Relaxed structures: Fe5Ni3

A uniaxial stress strained Fe5Ni3 along [010]. Positive strain is tensile. The atoms and the rest of the lattice relaxed, so that the only stress is the imposed one.

Fe5Ni3 (C2), -1.5% uniaxial strain along [010], spin-polarized, relaxed in PBEsol (VASP):
{"group": "C2", "cell": {"a": 4.89, "b": 14.485, "c": 2.453, "beta": 92.09}, "sites": [["Fe", "2a", 0, 0.0034, 0], ["Fe", "2a", 0, 0.5044, 0], ["Fe", "2a", 0, 0.7429, 0], ["Fe", "4c", 0.2483, 0.8736, 0.4857], ["Ni", "2a", 0, 0.2499, 0], ["Ni", "4c", 0.2465, 0.1261, 0.4988]]}

Fe5Ni3 (C2), -3% uniaxial strain along [010], spin-polarized, relaxed in PBEsol (VASP):
{"group": "Amm2", "cell": {"a": 2.465, "b": 4.92, "c": 14.264}, "sites": [["Fe", "2a", 0, 0, 0.0034], ["Fe", "2a", 0, 0, 0.5045], ["Fe", "2a", 0, 0, 0.7432], ["Fe", "4e", 0.5, 0.2493, 0.8735], ["Ni", "2a", 0, 0, 0.2499], ["Ni", "4e", 0.5, 0.2465, 0.1261]]}

Fe5Ni3 (C2), -4.5% uniaxial strain along [010], spin-polarized, relaxed in PBEsol (VASP):
{"group": "Amm2", "cell": {"a": 2.479, "b": 4.961, "c": 14.043}, "sites": [["Fe", "2a", 0, 0, 0.0032], ["Fe", "2a", 0, 0, 0.5045], ["Fe", "2a", 0, 0, 0.7437], ["Fe", "4e", 0.5, 0.25, 0.8733], ["Ni", "2a", 0, 0, 0.25], ["Ni", "4e", 0.5, 0.2465, 0.1261]]}

Fe5Ni3 (C2), -4.5% uniaxial strain along [010], other dimensions held, spin-polarized, relaxed in PBEsol (VASP):
{"group": "C2", "cell": {"a": 4.867, "b": 14.043, "c": 2.442, "beta": 94.48}, "sites": [["Fe", "2a", 0, 0.003, 0], ["Fe", "2a", 0, 0.5035, 0], ["Fe", "2a", 0, 0.7443, 0], ["Fe", "4c", 0.2478, 0.8734, 0.4789], ["Ni", "2a", 0, 0.2505, 0], ["Ni", "4c", 0.2469, 0.1259, 0.4976]]}
